Relaxed structures: In2Ga3As2Sb3

In In2Ga3As2Sb3, one As atom in 6 (next to 4 Ga) was replaced by N, Sn or Te. All runs used one cell of 30 atoms, in which the atoms and the lattice relaxed.

In2Ga3As2Sb3 (Cm), relaxed in r2SCAN:
{"group": "Cm", "cell": {"a": 14.311, "b": 4.323, "c": 10.586, "beta": 119.2}, "sites": [["As", "2a", 0.1987, 0, 0.0576], ["As", "2a", 0.2979, 0.5, 0.4277], ["Ga", "2a", 0.0079, 0, 0.9982], ["Ga", "2a", 0.2065, 0, 0.829], ["Ga", "2a", 0.2879, 0.5, 0.1887], ["In", "2a", 0.1057, 0.5, 0.403], ["In", "2a", 0.3926, 0, 0.5823], ["Sb", "2a", 0.1132, 0.5, 0.6735], ["Sb", "2a", 0.4013, 0, 0.8551], ["Sb", "2a", 0.4884, 0.5, 0.2348]]}

In2Ga3As2Sb3 (Cm), relaxed in PBEsol:
{"group": "Cm", "cell": {"a": 14.265, "b": 4.305, "c": 10.551, "beta": 119.2}, "sites": [["As", "2a", 0.199, 0, 0.0579], ["As", "2a", 0.2979, 0.5, 0.4279], ["Ga", "2a", 0.0081, 0, 0.9981], ["Ga", "2a", 0.2065, 0, 0.8291], ["Ga", "2a", 0.2878, 0.5, 0.1885], ["In", "2a", 0.1058, 0.5, 0.4033], ["In", "2a", 0.3925, 0, 0.5825], ["Sb", "2a", 0.113, 0.5, 0.6734], ["Sb", "2a", 0.4011, 0, 0.8548], ["Sb", "2a", 0.4883, 0.5, 0.2345]]}

In2Ga3As2Sb3 (Cm), relaxed in revPBE0:
{"group": "Cm", "cell": {"a": 14.363, "b": 4.352, "c": 10.617, "beta": 119.27}, "sites": [["As", "2a", 0.1989, 0, 0.0576], ["As", "2a", 0.2982, 0.5, 0.4294], ["Ga", "2a", 0.0073, 0, 0.9977], ["Ga", "2a", 0.2058, 0, 0.8274], ["Ga", "2a", 0.2885, 0.5, 0.1896], ["In", "2a", 0.1051, 0.5, 0.4019], ["In", "2a", 0.3929, 0, 0.5829], ["Sb", "2a", 0.1127, 0.5, 0.6725], ["Sb", "2a", 0.4014, 0, 0.8551], ["Sb", "2a", 0.4893, 0.5, 0.236]]}

In2Ga3As2Sb3 (Cm), relaxed in HSE06:
{"group": "Cm", "cell": {"a": 14.322, "b": 4.326, "c": 10.589, "beta": 119.23}, "sites": [["As", "2a", 0.1989, 0, 0.0575], ["As", "2a", 0.298, 0.5, 0.4288], ["Ga", "2a", 0.0077, 0, 0.9982], ["Ga", "2a", 0.2061, 0, 0.828], ["Ga", "2a", 0.2883, 0.5, 0.1892], ["In", "2a", 0.1056, 0.5, 0.4027], ["In", "2a", 0.3927, 0, 0.5828], ["Sb", "2a", 0.1126, 0.5, 0.6725], ["Sb", "2a", 0.4012, 0, 0.8549], ["Sb", "2a", 0.4889, 0.5, 0.2354]]}

N substituting for As (next to 4 Ga) in In2Ga3As2Sb3 (Cm), 1 in 6, relaxed in r2SCAN:
30
Lattice="-7.0421 -6.4049 -0.0028 -7.0421 6.4049 -0.0028 5.1181 0 -9.1092" pbc="T T T"
Ga -8.429 0 -9.104
As 0.601 -2.233 -8.558
N -6.45 0 -8.612
As 0.601 2.233 -8.558
Ga -5.958 -1.762 -7.575
Ga -5.958 1.762 -7.575
Ga 1.2 0 -7.426
Sb 3.844 0 -7.09
Sb -3.361 -2.098 -6.988
Sb -3.361 2.098 -6.988
In -2.605 -4.297 -5.414
In -2.444 0 -5.426
In -2.605 4.297 -5.414
As -7.02 -2.069 -5.341
As -7.02 2.069 -5.341
As 0.171 0 -5.207
In -6.38 -4.184 -3.868
In -6.38 4.184 -3.868
In -6.557 0 -3.784
Sb -3.843 0 -2.988
Sb -3.764 -4.29 -2.856
Sb -3.764 4.29 -2.856
Ga -3.222 -2.083 -1.519
Ga -3.222 2.083 -1.519
Sb -7.594 -4.319 -1.321
Sb -7.594 4.319 -1.321
Ga -10.495 0 -1.229
Sb -7.797 0 -1.243
Ga -6.904 -2.145 -0.007
Ga -6.904 2.145 -0.007

N substituting for As (next to 4 Ga) in In2Ga3As2Sb3 (Cm), 1 in 6, relaxed in PBEsol:
30
Lattice="-7.0115 -6.3825 0.0015 -7.0115 6.3825 0.0015 5.1014 0 -9.065" pbc="T T T"
N -6.413 0 -8.562
As 0.611 -2.236 -8.497
As 0.611 2.236 -8.497
Ga -5.927 -1.746 -7.537
Ga -5.927 1.746 -7.537
Ga 1.198 0 -7.391
Sb 3.833 0 -7.078
Sb -3.344 -2.09 -6.949
Sb -3.344 2.09 -6.949
In -2.604 -4.288 -5.385
In -2.425 0 -5.393
In -2.604 4.288 -5.385
As -6.995 -2.062 -5.315
As -6.995 2.062 -5.315
As 0.181 0 -5.171
In -6.345 -4.161 -3.847
In -6.543 0 -3.761
In -6.345 4.161 -3.847
Sb -3.836 0 -2.974
Sb -3.741 -4.273 -2.83
Sb -3.741 4.273 -2.83
Ga -3.206 -2.068 -1.502
Ga -3.206 2.068 -1.502
Sb -7.558 -4.307 -1.315
Sb -7.558 4.307 -1.315
Ga -10.447 0 -1.214
Sb -7.765 0 -1.226
Ga -6.868 -2.142 -0.003
Ga -13.477 0 -0.001
Ga -6.868 2.142 -0.003

N substituting for As (next to 4 Ga) in In2Ga3As2Sb3 (Cm), 1 in 6, relaxed in revPBE0:
30
Lattice="-7.0569 -6.4498 0.0036 -7.0569 6.4498 0.0036 5.137 0 -9.1169" pbc="T T T"
As 0.612 -2.252 -8.561
N -6.455 0 -8.606
As 0.612 2.252 -8.561
Ga -5.955 -1.775 -7.557
Ga -5.955 1.775 -7.557
Ga 1.217 0 -7.42
Sb 3.865 0 -7.084
Sb -3.354 -2.113 -6.978
Sb -3.354 2.113 -6.978
In -2.609 -4.328 -5.425
In -2.455 0 -5.44
In -2.609 4.328 -5.425
As -7.032 -2.086 -5.318
As -7.032 2.086 -5.318
As 0.166 0 -5.197
In -6.387 -4.22 -3.86
In -6.387 4.22 -3.86
In -6.568 0 -3.774
Sb -3.85 0 -2.993
Sb -3.768 -4.32 -2.86
Sb -3.768 4.32 -2.86
Ga -3.231 -2.097 -1.531
Ga -3.231 2.097 -1.531
Sb -7.606 -4.349 -1.316
Sb -7.606 4.349 -1.316
Ga -10.516 0 -1.231
Sb -7.812 0 -1.233
Ga -6.925 -2.162 -0.012
Ga -13.584 0 0.006
Ga -6.925 2.162 -0.012

N substituting for As (next to 4 Ga) in In2Ga3As2Sb3 (Cm), 1 in 6, relaxed in HSE06:
30
Lattice="-7.0452 -6.4069 -0.0018 -7.0452 6.4069 -0.0018 5.1217 0 -9.105" pbc="T T T"
Ga -8.43 0 -9.097
As 0.605 -2.236 -8.554
N -6.451 0 -8.605
As 0.605 2.236 -8.554
Ga -5.958 -1.76 -7.566
Ga -5.958 1.76 -7.566
Ga 1.206 0 -7.418
Sb 3.851 0 -7.082
Sb -3.36 -2.099 -6.981
Sb -3.36 2.099 -6.981
In -2.604 -4.298 -5.412
In -2.448 0 -5.428
In -2.604 4.298 -5.412
As -7.025 -2.071 -5.327
As -7.025 2.071 -5.327
As 0.163 0 -5.197
In -6.382 -4.188 -3.861
In -6.382 4.188 -3.861
In -6.56 0 -3.776
Sb -3.846 0 -2.995
Sb -3.768 -4.293 -2.86
Sb -3.768 4.293 -2.86
Ga -3.221 -2.083 -1.526
Ga -3.221 2.083 -1.526
Sb -7.595 -4.322 -1.32
Sb -7.595 4.322 -1.32
Ga -10.502 0 -1.229
Sb -7.805 0 -1.243
Ga -6.908 -2.145 -0.008
Ga -6.908 2.145 -0.008

Sn substituting for As (next to 4 Ga) in In2Ga3As2Sb3 (Cm), 1 in 6, relaxed in r2SCAN:
30
Lattice="-7.2148 -6.4865 -0.0298 -7.2148 6.4865 -0.0298 5.2089 0 -9.278" pbc="T T T"
As 0.557 -2.133 -8.76
Sn -6.666 0 -8.796
As 0.557 2.133 -8.76
Ga -6.042 -2.242 -7.547
Ga 1.134 0 -7.535
Ga -6.042 2.242 -7.547
Sb -3.392 -2.188 -7.134
Sb 3.765 0 -7.074
Sb -3.392 2.188 -7.134
In -2.513 -4.322 -5.568
In -2.59 0 -5.574
In -2.513 4.322 -5.568
As -7.113 -2.19 -5.306
As 0.031 0 -5.318
As -7.113 2.19 -5.306
In -6.607 -4.357 -3.868
In -6.526 0 -3.925
In -6.607 4.357 -3.868
Sb -3.887 -4.334 -3.108
Sb -3.851 0 -3.052
Sb -3.887 4.334 -3.108
Ga -10.472 0 -1.723
Ga -3.37 -2.193 -1.618
Ga -3.37 2.193 -1.618
Sb -7.941 -4.315 -1.366
Sb -7.836 0 -1.414
Sb -7.941 4.315 -1.366
Ga -14.417 0 -0.066
Ga -7.087 -2.163 -0.041
Ga -7.087 2.163 -0.041

Sn substituting for As (next to 4 Ga) in In2Ga3As2Sb3 (Cm), 1 in 6, relaxed in PBEsol:
30
Lattice="-7.1852 -6.4594 -0.0292 -7.1852 6.4594 -0.0292 5.1881 0 -9.2375" pbc="T T T"
Sn -6.638 0 -8.751
As 0.557 -2.123 -8.719
As 0.557 2.123 -8.719
Ga -6.015 -2.236 -7.514
Ga 1.131 0 -7.501
Ga -6.015 2.236 -7.514
Sb -3.379 -2.181 -7.106
Sb -3.379 2.181 -7.106
Sb 3.751 0 -7.04
In -2.585 0 -5.552
In -2.5 -4.303 -5.543
In -2.5 4.303 -5.543
As -7.08 -2.182 -5.279
As 0.027 0 -5.293
As -7.08 2.182 -5.279
In -6.493 0 -3.907
In -6.583 -4.341 -3.847
In -6.583 4.341 -3.847
Sb -3.873 -4.319 -3.097
Sb -3.873 4.319 -3.097
Sb -3.831 0 -3.038
Ga -10.43 0 -1.711
Ga -3.359 -2.187 -1.613
Ga -3.359 2.187 -1.613
Sb -7.911 -4.297 -1.359
Sb -7.803 0 -1.413
Sb -7.911 4.297 -1.359
Ga -14.359 0 -0.064
Ga -7.055 -2.152 -0.044
Ga -7.055 2.152 -0.044

Te substituting for As (next to 4 Ga) in In2Ga3As2Sb3 (Cm), 1 in 6, relaxed in r2SCAN:
30
Lattice="-7.215 -6.5787 -0.0085 -7.215 6.5787 -0.0085 5.2363 0 -9.2824" pbc="T T T"
As 0.577 -2.139 -8.768
As 0.577 2.139 -8.768
Te -6.629 0 -8.747
Ga -5.984 -2.411 -7.462
Ga 1.162 0 -7.539
Ga -5.984 2.411 -7.462
Sb -3.351 -2.193 -7.098
Sb -3.351 2.193 -7.098
Sb 3.798 0 -7.035
In -2.536 -4.372 -5.558
In -2.536 4.372 -5.558
In -2.577 0 -5.537
As -7.121 -2.21 -5.286
As 0.059 0 -5.32
As -7.121 2.21 -5.286
In -6.59 -4.416 -3.886
In -6.526 0 -3.905
In -6.59 4.416 -3.886
Sb -3.883 -4.359 -3.069
Sb -3.883 4.359 -3.069
Sb -3.851 0 -3.025
Ga -10.443 0 -1.791
Ga -3.344 -2.198 -1.598
Ga -3.344 2.198 -1.598
Sb -7.899 -4.358 -1.362
Sb -7.825 0 -1.37
Sb -7.899 4.358 -1.362
Ga -7.102 -2.191 -0.02
Ga -0.105 0 -0.031
Ga -7.102 2.191 -0.02

Te substituting for As (next to 4 Ga) in In2Ga3As2Sb3 (Cm), 1 in 6, relaxed in PBEsol:
30
Lattice="-7.1807 -6.5543 -0.0077 -7.1807 6.5543 -0.0077 5.2124 0 -9.2439" pbc="T T T"
As 0.578 -2.131 -8.73
Te -6.592 0 -8.705
As 0.578 2.131 -8.73
Ga 1.16 0 -7.508
Ga -5.955 -2.397 -7.431
Ga -5.955 2.397 -7.431
Sb -3.333 -2.183 -7.069
Sb -3.333 2.183 -7.069
Sb 3.782 0 -7.004
In -2.529 -4.355 -5.532
In -2.568 0 -5.511
In -2.529 4.355 -5.532
As -7.09 -2.199 -5.259
As 0.057 0 -5.297
As -7.09 2.199 -5.259
In -6.56 -4.399 -3.872
In -6.495 0 -3.887
In -6.56 4.399 -3.872
Sb -3.867 -4.341 -3.054
Sb -3.867 4.341 -3.054
Sb -3.832 0 -3.008
Ga -10.397 0 -1.779
Ga -3.326 -2.19 -1.59
Ga -3.326 2.19 -1.59
Sb -7.857 -4.341 -1.359
Sb -7.785 0 -1.365
Sb -7.857 4.341 -1.359
Ga -7.066 -2.183 -0.024
Ga -0.098 0 -0.032
Ga -7.066 2.183 -0.024
